Relaxed structures: CaHg

In CaHg, a fraction x of the Hg atoms was replaced by Cd. Every composition used one cell of 6 atoms with 3 of these sites, and the atoms and the lattice relaxed.

CaHg (R-3m), relaxed in PBEsol (VASP):
{"group": "R-3m", "cell": {"a": 5.267, "c": 6.445}, "sites": [["Ca", "3a", 0, 0, 0], ["Hg", "3b", 0, 0, 0.5]]}

CaHg (R-3m), relaxed in LDA (GPAW):
{"group": "R-3m", "cell": {"a": 5.188, "c": 6.351}, "sites": [["Ca", "3a", 0, 0, 0], ["Hg", "3b", 0, 0, 0.5]]}

Ca3CdHg2 (P-3m1), relaxed in LDA (GPAW):
{"group": "P-3m1", "cell": {"a": 5.198, "c": 6.37}, "sites": [["Ca", "1a", 0, 0, 0], ["Ca", "2d", "1/3", "2/3", 0.6749], ["Cd", "1b", 0, 0, 0.5], ["Hg", "2d", "1/3", "2/3", 0.1801]]}

Ca3Cd2Hg (P-3m1), relaxed in LDA (GPAW):
{"group": "P-3m1", "cell": {"a": 5.212, "c": 6.388}, "sites": [["Ca", "1a", 0, 0, 0], ["Ca", "2d", "1/3", "2/3", 0.6597], ["Cd", "2d", "1/3", "2/3", 0.1555], ["Hg", "1b", 0, 0, 0.5]]}

CaCd (R-3m), relaxed in PBEsol (VASP):
{"group": "R-3m", "cell": {"a": 5.333, "c": 6.528}, "sites": [["Ca", "3a", 0, 0, 0], ["Cd", "3b", 0, 0, 0.5]]}
